Computed properties of ZnSnO3 (Amm2)

ZnSnO3 was modelled from ZnGeO3 (Amm2) by replacing Ge by Sn.

Method
We optimised the atoms and lattice with plane-wave HSE06 in VASP, keeping the symmetry. For comparison we relaxed it with r2SCAN (VASP) and AM05+U (VASP; U = 5 eV on Zn d).

Computing times, on virtual CPUs of a shared Intel Xeon server
Method | k-points | One run
HSE06 (VASP) | 5×3×3 | 9.7 min on 1 CPU
r2SCAN (VASP) | 8×5×5 | 2.8 min on 1 CPU
AM05+U (VASP) | 8×5×5 | 3.9 min on 1 CPU
CAM-B3LYP (VASP) | 4×3×3 | 3.5 min on 2 CPUs
RPA@r2SCAN (VASP) | n/a | 51 min on 16 CPUs
One run is the wall time to compute the 5-atom cell from scratch, at fixed geometry with those k-points, plus any analysis of its bands, orbitals and charges, which differs between methods. Semilocal runs correct the energies, forces and stresses of HSE06 (VASP) for a coarse k-mesh, and a single run's time leaves them out. The RPA's time for a cell covers about twenty starts of its program, on the primitive cell and several k-meshes, which count as one run.

The HSE06 k-mesh is coarse, which can put its gap about 0.05 eV off.

Structure
{"space_group": "Amm2 (No. 38)", "abc_angstrom": [3.209, 5.873, 8.924], "angles": [90, 90, 90], "sites": [["O", "2a", 0, 0, 0.7621], ["O", "4e", 0.5, 0.2186, 0.0235], ["Zn", "2a", 0, 0, 0.9964], ["Sn", "2b", 0.5, 0, 0.6334]]}

Zn has 5 O at 2.07 to 2.09 Å; Sn has 4 O at 1.92 to 1.97 Å.

Stability
At 0 K, PBEsol in the program Quantum ESPRESSO finds it unstable, with imaginary vibration at the zone centre (down to 27i cm⁻¹). The RPA's numerical error is about 5 meV per atom in a crystal with a clear gap and 15 in one without, or at times three times that, so it doesn't resolve smaller differences. In RPA@r2SCAN (VASP), at the HSE06 geometry, this crystal's formation energy from the elements is −1.532 eV/atom.

Properties
Method | Band gap (eV) | Formation energy (eV/atom) | Volume per atom (Å³) | Harmonic-mean electron mass (m_e)
HSE06 | 2.18 | −1.386 | 16.82 | n/a
r2SCAN | 0.90 | −1.483 | 16.67 | 0.262
AM05+U | 0.80 | n/a | 16.41 | 0.242

In HSE06 the gap is direct; the valence edge is mainly O p and Zn d; the conduction edge is mainly Sn s, O s and Zn s. CAM-B3LYP typically makes a semiconductor's gap 2.5 eV too wide. The hybrid CAM-B3LYP in the program VASP disagrees on the band gap, giving 5.22 eV. TASK in the program GPAW has no result, as it didn't converge within the allowed steps. MS0 in the program VASP has no result, as its relaxation didn't settle in 14 steps.

Experiment
A sample of this composition has been made, with a cell that fits R3c (quoted by Fan et al., 2014).